Relaxed structures: Ti3Se

Films of Ti3Se with (010) faces were cut to different thicknesses. Each has the bulk's composition, and bare surfaces. The in-plane lattice was held at the bulk's, and all atoms relaxed.

Ti3Se (Cmcm), relaxed in r2SCAN+D3(BJ)-ATM:
{"group": "Cmcm", "cell": {"a": 3.392, "b": 9.49, "c": 7.985}, "sites": [["Se", "4c", 0, 0.2313, 0.25], ["Ti", "4c", 0, 0.0547, 0.75], ["Ti", "8f", 0, 0.3651, 0.5398]]}

The (010) surface of Ti3Se (Cmcm), 4.7 Å film, relaxed in r2SCAN:
8
Lattice="8.0084 0 0 0 3.4112 0 0 0 16.709" pbc="T T F"
Ti 2.002 0 6.889
Ti 4.078 1.706 7.302
Ti 7.935 1.706 7.302
Se 6.006 0 7.812
Se 2.002 1.706 8.897
Ti 0.074 0 9.407
Ti 3.931 0 9.407
Ti 6.006 1.706 9.82

The (010) surface of Ti3Se (Cmcm), 4.7 Å film, relaxed in PBEsol:
8
Lattice="7.9407 0 0 0 3.3773 0 0 0 16.709" pbc="T T F"
Ti 1.985 0 6.907
Ti 4.048 1.689 7.306
Ti 7.863 1.689 7.306
Se 5.956 0 7.838
Se 1.985 1.689 8.871
Ti 0.078 0 9.403
Ti 3.893 0 9.403
Ti 5.956 1.689 9.802

The (010) surface of Ti3Se (Cmcm), 4.7 Å film, relaxed in r2SCAN+D3(BJ)-ATM:
8
Lattice="7.9823 0 0 0 3.3929 0 0 0 16.709" pbc="T T F"
Ti 1.996 0 6.877
Ti 4.069 1.696 7.299
Ti 7.905 1.696 7.299
Se 5.987 0 7.82
Se 1.996 1.696 8.889
Ti 0.078 0 9.41
Ti 3.914 0 9.41
Ti 5.987 1.696 9.832

The (010) surface of Ti3Se (Cmcm), 9.4 Å film, relaxed in r2SCAN:
16
Lattice="8.0084 0 0 0 3.4112 0 0 0 21.4225" pbc="T T F"
Ti 2.002 0 6.677
Ti 4.17 1.706 7.241
Ti 7.843 1.706 7.241
Se 6.006 0 8.02
Se 2.002 1.706 8.594
Ti 0.313 0 9.399
Ti 3.691 0 9.399
Ti 6.006 1.706 10.143
Ti 2.002 1.706 11.279
Ti 4.318 0 12.023
Ti 7.695 0 12.023
Se 6.006 1.706 12.828
Se 2.002 0 13.403
Ti 0.166 1.706 14.181
Ti 3.839 1.706 14.181
Ti 6.006 0 14.745

The (010) surface of Ti3Se (Cmcm), 9.4 Å film, relaxed in PBEsol:
16
Lattice="7.9407 0 0 0 3.3773 0 0 0 21.4225" pbc="T T F"
Ti 1.985 0 6.716
Ti 4.148 1.689 7.266
Ti 7.763 1.689 7.266
Se 5.956 0 8.083
Se 1.985 1.689 8.598
Ti 0.318 0 9.409
Ti 3.652 0 9.409
Ti 5.956 1.689 10.165
Ti 1.985 1.689 11.258
Ti 4.289 0 12.014
Ti 7.622 0 12.014
Se 5.956 1.689 12.824
Se 1.985 0 13.34
Ti 0.178 1.689 14.157
Ti 3.793 1.689 14.157
Ti 5.956 0 14.706

The (010) surface of Ti3Se (Cmcm), 9.4 Å film, relaxed in r2SCAN+D3(BJ)-ATM:
16
Lattice="7.9823 0 0 0 3.3929 0 0 0 21.4225" pbc="T T F"
Ti 1.996 0 6.682
Ti 4.161 1.696 7.247
Ti 7.812 1.696 7.247
Se 5.987 0 8.036
Se 1.996 1.696 8.599
Ti 0.311 0 9.407
Ti 3.681 0 9.407
Ti 5.987 1.696 10.148
Ti 1.996 1.696 11.274
Ti 4.302 0 12.016
Ti 7.672 0 12.016
Se 5.987 1.696 12.823
Se 1.996 0 13.386
Ti 0.17 1.696 14.175
Ti 3.821 1.696 14.175
Ti 5.987 0 14.741

The (010) surface of Ti3Se (Cmcm), 14.1 Å film, relaxed in r2SCAN:
24
Lattice="8.0084 0 0 0 3.4112 0 0 0 26.1359" pbc="T T F"
Ti 2.002 0 6.642
Ti 4.174 1.706 7.21
Ti 7.839 1.706 7.21
Se 6.006 0 7.986
Se 2.002 1.706 8.557
Ti 0.308 0 9.368
Ti 3.697 0 9.368
Ti 6.006 1.706 10.143
Ti 2.002 1.706 11.23
Ti 4.332 0 11.971
Ti 7.68 0 11.971
Se 6.006 1.706 12.887
Se 2.002 0 13.249
Ti 0.328 1.706 14.165
Ti 3.676 1.706 14.165
Ti 6.006 0 14.906
Ti 2.002 0 15.993
Ti 4.312 1.706 16.768
Ti 7.701 1.706 16.768
Se 6.006 0 17.579
Se 2.002 1.706 18.15
Ti 0.17 0 18.926
Ti 3.834 0 18.926
Ti 6.006 1.706 19.493

The (010) surface of Ti3Se (Cmcm), 14.1 Å film, relaxed in PBEsol:
24
Lattice="7.9407 0 0 0 3.3773 0 0 0 26.1359" pbc="T T F"
Ti 1.985 0 6.701
Ti 4.153 1.689 7.259
Ti 7.758 1.689 7.259
Se 5.956 0 8.076
Se 1.985 1.689 8.584
Ti 0.312 0 9.403
Ti 3.658 0 9.403
Ti 5.956 1.689 10.189
Ti 1.985 1.689 11.234
Ti 4.306 0 11.985
Ti 7.605 0 11.985
Se 5.956 1.689 12.909
Se 1.985 0 13.227
Ti 0.336 1.689 14.151
Ti 3.635 1.689 14.151
Ti 5.956 0 14.902
Ti 1.985 0 15.947
Ti 4.283 1.689 16.733
Ti 7.628 1.689 16.733
Se 5.956 0 17.552
Se 1.985 1.689 18.06
Ti 0.182 0 18.877
Ti 3.788 0 18.877
Ti 5.956 1.689 19.435

The (010) surface of Ti3Se (Cmcm), 14.1 Å film, relaxed in r2SCAN+D3(BJ)-ATM:
24
Lattice="7.9823 0 0 0 3.3929 0 0 0 26.1359" pbc="T T F"
Ti 1.996 0 6.657
Ti 4.165 1.696 7.226
Ti 7.808 1.696 7.226
Se 5.987 0 8.015
Se 1.996 1.696 8.573
Ti 0.305 0 9.387
Ti 3.686 0 9.387
Ti 5.987 1.696 10.157
Ti 1.996 1.696 11.236
Ti 4.317 0 11.975
Ti 7.656 0 11.975
Se 5.987 1.696 12.888
Se 1.996 0 13.247
Ti 0.326 1.696 14.161
Ti 3.665 1.696 14.161
Ti 5.987 0 14.9
Ti 1.996 0 15.979
Ti 4.296 1.696 16.749
Ti 7.677 1.696 16.749
Se 5.987 0 17.563
Se 1.996 1.696 18.121
Ti 0.174 0 18.909
Ti 3.817 0 18.909
Ti 5.987 1.696 19.479
